Relaxed structures: FeCoNi

Films of FeCoNi with (010) faces were cut to different thicknesses. Each has the bulk's composition, and bare surfaces. Indices refer to the conventional cell of the ordered crystal (Imm2). The in-plane lattice was held at the bulk's, and all atoms relaxed.

The (010) surface of FeCoNi (Imm2), 3.5 Å film, spin-polarized, relaxed in PBEsol (VASP):
6
Lattice="7.4514 0 0 0 2.4421 0 0 0 14.7574" pbc="T T F"
Fe 1.264 1.221 6.543
Ni 3.731 1.221 6.587
Co 6.181 1.221 6.559
Ni 0.006 0 8.17
Co 2.456 0 8.198
Fe 4.99 0 8.215

The (010) surface of FeCoNi (Imm2), 5.3 Å film, spin-polarized, relaxed in PBEsol (VASP):
9
Lattice="7.4514 0 0 0 2.4421 0 0 0 16.5148" pbc="T T F"
Fe 1.243 1.221 6.542
Co 6.194 1.221 6.518
Ni 3.733 1.221 6.579
Co 2.477 0 8.257
Fe 5.004 0 8.257
Ni 7.435 0 8.257
Ni 3.733 1.221 9.936
Fe 1.243 1.221 9.973
Co 6.194 1.221 9.997

The (010) surface of FeCoNi (Imm2), 7.0 Å film, spin-polarized, relaxed in PBEsol (VASP):
12
Lattice="7.4514 0 0 0 2.4421 0 0 0 18.2722" pbc="T T F"
Co 6.19 1.221 6.528
Fe 1.239 1.221 6.553
Ni 3.741 1.221 6.572
Co 2.492 0 8.235
Fe 4.983 0 8.263
Ni 7.435 0 8.252
Fe 1.257 1.221 10.009
Ni 3.709 1.221 10.02
Co 6.218 1.221 10.038
Ni 0.015 0 11.7
Co 2.465 0 11.745
Fe 4.964 0 11.72

The (010) surface of FeCoNi (Imm2), 8.8 Å film, spin-polarized, relaxed in PBEsol (VASP):
15
Lattice="7.4514 0 0 0 2.4421 0 0 0 20.0296" pbc="T T F"
Fe 1.245 1.221 6.544
Co 6.19 1.221 6.519
Ni 3.733 1.221 6.569
Co 2.491 0 8.245
Ni 7.436 0 8.243
Fe 4.985 0 8.257
Fe 1.243 1.221 10.015
Ni 3.717 1.221 10.015
Co 6.217 1.221 10.015
Co 2.491 0 11.785
Fe 4.985 0 11.773
Ni 7.436 0 11.786
Fe 1.245 1.221 13.486
Ni 3.733 1.221 13.46
Co 6.19 1.221 13.511
